Crystal record: EuPt4Ge12 (Im-3)

The starting structure is Materials Project mp-1184807.

Method
VASP relaxed the atoms and the lattice in PBE+U, with PBE PAW potentials (Ge_d, Eu, Pt), a 520 eV cutoff, Gaussian smearing of 0.1 eV, U = 6 eV on Eu f and 4×4×4 k-points along the computed cell's own vectors. The spins are collinear and spin–orbit coupling is left out, so no moment has an orbital part. An atom's moment is the part within a sphere round it, so the atoms' moments needn't add up to the cell's.

Computing times, on virtual CPUs of a shared Intel Xeon server
Method | k-points | Work | Runs | Total CPU time
PBE+U (VASP) | 4×4×4 | 1 cell of 17 atoms, relaxed | 2 | 65 min
A total includes any relaxation, mostly from another method's geometry, and further runs for band edges, spin states, other properties or references, whose cells and meshes can differ.

The PBE+U formation energy is against the pure elements, each relaxed by the same method, and has no fitted corrections. In a test on known compounds, such values lay typically 0.05 eV per atom from measured enthalpies, and over 0.18 in one case of ten. It doesn't show whether the crystal is stable against other compounds.

Structure
The crystal is cubic (Im-3). Its 17-atom cell in JSON:
{"lattice_angstrom": [[-4.3774, 4.3774, 4.3774], [4.3774, -4.3774, 4.3774], [4.3774, 4.3774, -4.3774]], "species": ["Ge", "Ge", "Ge", "Ge", "Ge", "Ge", "Ge", "Ge", "Ge", "Ge", "Ge", "Ge", "Eu", "Pt", "Pt", "Pt", "Pt"], "fractional": [[0.3543, 0.5048, 0.1505], [0.6457, 0.7962, 0.1505], [0.8495, 0.3543, 0.2038], [0.5048, 0.1505, 0.3543], [0.2038, 0.8495, 0.3543], [0.8495, 0.6457, 0.4952], [0.1505, 0.3543, 0.5048], [0.7962, 0.1505, 0.6457], [0.4952, 0.8495, 0.6457], [0.1505, 0.6457, 0.7962], [0.3543, 0.2038, 0.8495], [0.6457, 0.4952, 0.8495], [0.0, 0.0, 0.0], [0.5, 0.0, 0.0], [0.0, 0.5, 0.0], [0.0, 0.0, 0.5], [0.5, 0.5, 0.5]]}

Spin moments in μB, in the same order of atoms:
PBE+U: −0.01 −0.01 −0.01 −0.01 −0.01 −0.01 −0.01 −0.01 −0.01 −0.01 −0.01 −0.01 6.72 −0.01 −0.01 −0.01 −0.01

Results
Net spin moment of the 17-atom cell: PBE+U gives 6.93 μB
Formation energy: PBE+U gives −0.359 eV/atom
Volume: PBE+U gives 19.74 Å³ per atom

In PBE+U the state given has parallel spins, and no gap or one of under 0.1 eV. Its spins started with sizes of 7 μB on Eu. The crystal was relaxed from a start with parallel spins. No other order was tried, so the true one is left open. The relaxation kept the symmetry of the atoms and their starting spins. Any distortions of under 0.02 Å were then averaged out.